Crystal record: La2Mn2CGe2 (C2/m)

The starting structure is a calculated one from the Alexandria database (agm004554822).

VASP relaxed the cell in PBEsol, with PBE PAW potentials (C, Mn_pv, Ge_d, La), a 520 eV cutoff, Gaussian smearing of 0.1 eV. A copy was also relaxed with the machine-learned potential PET-OMat-S.

Computing times, on virtual CPUs of a shared Intel Xeon server
Method | k-points | One run
PBEsol (VASP) | 10×10×6 | not given
TM (VASP) | 10×10×6 | not given
PET-OMat-S | n/a | under 1 s on 1 CPU
PBEsol+DMFT (w2dynamics) | 10×10×10 | 12 min on 8 CPUs
One run is the wall time to compute the 7-atom cell from scratch, at fixed geometry with those k-points, plus any analysis of its bands, orbitals and charges, which differs between methods. DMFT's k-points and times are for primitive cells, which can have fewer atoms, and one run covers its bands and all the iterations of its loop.

The properties listed below are for a state with no moment on Mn. The formation energy's elemental references include diamond-cubic C and antiferromagnetic fcc Mn. The density of states is a broadened average over interpolated bands, and can be 20% or more from the value at the Fermi level itself. A review of the runs doubts the density of states, as the average over energy may be far from the value at the Fermi level itself, and can even change the other way.

The crystal is monoclinic (C2/m). Its primitive cell in POSCAR format:
La2Mn2CGe2
1.0
5.5512 -2.0382 -0.04
5.5512 2.0382 -0.04
-4.5708 0 5.6051
C Mn Ge La
1 2 2 2
Direct
0 0 0
0.1908 0.1908 0.0801
0.8092 0.8092 0.9199
0.1772 0.1772 0.7377
0.8228 0.8228 0.2623
0.4421 0.4421 0.7078
0.5579 0.5579 0.2922

Property | Method and value
Formation energy (eV/atom) | PBEsol gives −0.543, PET-OMat-S gives −0.540
Volume per atom (Å³) | PBEsol gives 18.01, PET-OMat-S gives 18.79
Bulk modulus (GPa) | PET-OMat-S gives 77
Density of states at E_F (states/eV per atom) | PBEsol gives 0.92

It has no band gap in PBEsol, and the states at the Fermi level are mainly Mn d. PBEsol in the program GPAW has no result, as it didn't converge within the allowed steps. r2SCAN in the program GPAW has no result, as it didn't converge within the allowed steps. Dynamical mean-field theory (PBEsol+DMFT in w2dynamics; U = 6 eV and J = 0.76 eV on Mn d; no 4f states) describes the paramagnet at 600 K. Such results depend on U and J. The paramagnet is a Fermi liquid. It has a mass enhancement of 1.6 and unscreened d moments of up to 0.7 μB.

At 0 K, PET-OMat-S finds no imaginary vibration in a supercell of 56 atoms.